Relaxed structures: CuCN

Biaxial strain was applied to CuCN in the (11-20) plane. Positive strain is tensile. The atoms and the rest of the lattice relaxed, so that the only stress is the imposed one.

CuCN (P6mm), relaxed in r2SCAN (VASP):
{"group": "P6mm", "cell": {"a": 3.378, "c": 4.783}, "sites": [["C", "1a", 0, 0, 0.3748], ["Cu", "1a", 0, 0, 0.9957], ["N", "1a", 0, 0, 0.618]]}

CuCN (P6mm), relaxed in PBEsol (GPAW):
{"group": "P6mm", "cell": {"a": 3.277, "c": 4.785}, "sites": [["C", "1a", 0, 0, 0.3746], ["Cu", "1a", 0, 0, 0.9957], ["N", "1a", 0, 0, 0.6182]]}

CuCN (P6mm), relaxed in SCAN+rVV10 (VASP):
{"group": "P6mm", "cell": {"a": 3.239, "c": 4.774}, "sites": [["C", "1a", 0, 0, 0.3749], ["Cu", "1a", 0, 0, 0.9956], ["N", "1a", 0, 0, 0.618]]}

CuCN (P6mm), relaxed in HSE06 (VASP):
{"group": "P6mm", "cell": {"a": 3.651, "c": 4.811}, "sites": [["C", "1a", 0, 0, 0.3762], ["Cu", "1a", 0, 0, 0.9955], ["N", "1a", 0, 0, 0.6168]]}

CuCN (P6mm), relaxed in BLYP (SIESTA) (doubtful: it relaxed to a cell whose proportions differ from the given one's by over 8%):
{"group": "P6mm", "cell": {"a": 3.735, "c": 4.845}, "sites": [["C", "1a", 0, 0, 0.3735], ["Cu", "1a", 0, 0, 0.9955], ["N", "1a", 0, 0, 0.6195]]}

CuCN (P6mm), -1.2% biaxial strain in the (11-20) plane, relaxed in r2SCAN (VASP):
{"group": "Cmm2", "cell": {"a": 3.399, "b": 5.784, "c": 4.726}, "sites": [["C", "2a", 0, 0, 0.6263], ["Cu", "2a", 0, 0, 0.0043], ["N", "2a", 0, 0, 0.3809]]}

CuCN (P6mm), -1.2% biaxial strain in the (11-20) plane, relaxed in PBEsol (GPAW):
{"group": "Cmm2", "cell": {"a": 3.299, "b": 5.608, "c": 4.728}, "sites": [["C", "2a", 0, 0, 0.6264], ["Cu", "2a", 0, 0, 0.0043], ["N", "2a", 0, 0, 0.3808]]}

CuCN (P6mm), -1.2% biaxial strain in the (11-20) plane, relaxed in SCAN+rVV10 (VASP):
{"group": "Cmm2", "cell": {"a": 3.256, "b": 5.543, "c": 4.717}, "sites": [["C", "2a", 0, 0, 0.6262], ["Cu", "2a", 0, 0, 0.0043], ["N", "2a", 0, 0, 0.381]]}

CuCN (P6mm), -1.2% biaxial strain in the (11-20) plane, relaxed in HSE06 (VASP):
{"group": "Cmm2", "cell": {"a": 3.688, "b": 6.261, "c": 4.753}, "sites": [["C", "2a", 0, 0, 0.625], ["Cu", "2a", 0, 0, 0.0045], ["N", "2a", 0, 0, 0.3821]]}

CuCN (P6mm), -1.2% biaxial strain in the (11-20) plane, relaxed in BLYP (SIESTA) (doubtful: it relaxed to a cell whose proportions differ from the given one's by over 8%):
{"group": "Cmm2", "cell": {"a": 3.776, "b": 6.392, "c": 4.787}, "sites": [["C", "2a", 0, 0, 0.6276], ["Cu", "2a", 0, 0, 0.0045], ["N", "2a", 0, 0, 0.3794]]}

CuCN (P6mm), +1.2% biaxial strain in the (11-20) plane, relaxed in r2SCAN (VASP):
{"group": "Cmm2", "cell": {"a": 3.364, "b": 5.924, "c": 4.841}, "sites": [["C", "2a", 0, 0, 0.6241], ["Cu", "2a", 0, 0, 0.0043], ["N", "2a", 0, 0, 0.3831]]}

CuCN (P6mm), +1.2% biaxial strain in the (11-20) plane, relaxed in PBEsol (GPAW):
{"group": "Cmm2", "cell": {"a": 3.259, "b": 5.744, "c": 4.843}, "sites": [["C", "2a", 0, 0, 0.6243], ["Cu", "2a", 0, 0, 0.0043], ["N", "2a", 0, 0, 0.3829]]}

CuCN (P6mm), +1.2% biaxial strain in the (11-20) plane, relaxed in SCAN+rVV10 (VASP):
{"group": "Cmm2", "cell": {"a": 3.22, "b": 5.678, "c": 4.831}, "sites": [["C", "2a", 0, 0, 0.6241], ["Cu", "2a", 0, 0, 0.0043], ["N", "2a", 0, 0, 0.3832]]}

CuCN (P6mm), +1.2% biaxial strain in the (11-20) plane, relaxed in BLYP (SIESTA) (doubtful: it relaxed to a cell whose proportions differ from the given one's by over 8%):
{"group": "Cmm2", "cell": {"a": 3.695, "b": 6.548, "c": 4.903}, "sites": [["C", "2a", 0, 0, 0.6254], ["Cu", "2a", 0, 0, 0.0045], ["N", "2a", 0, 0, 0.3816]]}

CuCN (P6mm), +2.4% biaxial strain in the (11-20) plane, relaxed in r2SCAN (VASP):
{"group": "Cmm2", "cell": {"a": 3.345, "b": 5.994, "c": 4.898}, "sites": [["C", "2a", 0, 0, 0.623], ["Cu", "2a", 0, 0, 0.0042], ["N", "2a", 0, 0, 0.3843]]}

CuCN (P6mm), +2.4% biaxial strain in the (11-20) plane, relaxed in PBEsol (GPAW):
{"group": "Cmm2", "cell": {"a": 3.243, "b": 5.813, "c": 4.9}, "sites": [["C", "2a", 0, 0, 0.6232], ["Cu", "2a", 0, 0, 0.0042], ["N", "2a", 0, 0, 0.3841]]}

CuCN (P6mm), +2.4% biaxial strain in the (11-20) plane, relaxed in SCAN+rVV10 (VASP):
{"group": "Cmm2", "cell": {"a": 3.202, "b": 5.745, "c": 4.889}, "sites": [["C", "2a", 0, 0, 0.6229], ["Cu", "2a", 0, 0, 0.0044], ["N", "2a", 0, 0, 0.3842]]}

CuCN (P6mm), +2.4% biaxial strain in the (11-20) plane, relaxed in BLYP (SIESTA) (doubtful: it relaxed to a cell whose proportions differ from the given one's by over 8%):
{"group": "Cmm2", "cell": {"a": 3.671, "b": 6.625, "c": 4.961}, "sites": [["C", "2a", 0, 0, 0.6243], ["Cu", "2a", 0, 0, 0.0045], ["N", "2a", 0, 0, 0.3827]]}

CuCN (P6mm), +2.4% biaxial strain in the (11-20) plane, other dimensions held, relaxed in r2SCAN (VASP):
{"group": "Cmm2", "cell": {"a": 3.38, "b": 5.994, "c": 4.898}, "sites": [["C", "2a", 0, 0, 0.623], ["Cu", "2a", 0, 0, 0.0042], ["N", "2a", 0, 0, 0.3843]]}

CuCN (P6mm), +2.4% biaxial strain in the (11-20) plane, other dimensions held, relaxed in PBEsol (GPAW):
{"group": "Cmm2", "cell": {"a": 3.277, "b": 5.813, "c": 4.9}, "sites": [["C", "2a", 0, 0, 0.6232], ["Cu", "2a", 0, 0, 0.0042], ["N", "2a", 0, 0, 0.3841]]}

CuCN (P6mm), +2.4% biaxial strain in the (11-20) plane, other dimensions held, relaxed in SCAN+rVV10 (VASP):
{"group": "Cmm2", "cell": {"a": 3.239, "b": 5.745, "c": 4.889}, "sites": [["C", "2a", 0, 0, 0.623], ["Cu", "2a", 0, 0, 0.0042], ["N", "2a", 0, 0, 0.3843]]}

CuCN (P6mm), +2.4% biaxial strain in the (11-20) plane, other dimensions held, relaxed in HSE06 (VASP):
{"group": "Cmm2", "cell": {"a": 3.659, "b": 6.489, "c": 4.926}, "sites": [["C", "2a", 0, 0, 0.6216], ["Cu", "2a", 0, 0, 0.0044], ["N", "2a", 0, 0, 0.3855]]}

CuCN (P6mm), +2.4% biaxial strain in the (11-20) plane, other dimensions held, relaxed in BLYP (SIESTA) (doubtful: it relaxed to a cell whose proportions differ from the given one's by over 8%):
{"group": "Cmm2", "cell": {"a": 3.736, "b": 6.625, "c": 4.961}, "sites": [["C", "2a", 0, 0, 0.6243], ["Cu", "2a", 0, 0, 0.0045], ["N", "2a", 0, 0, 0.3827]]}
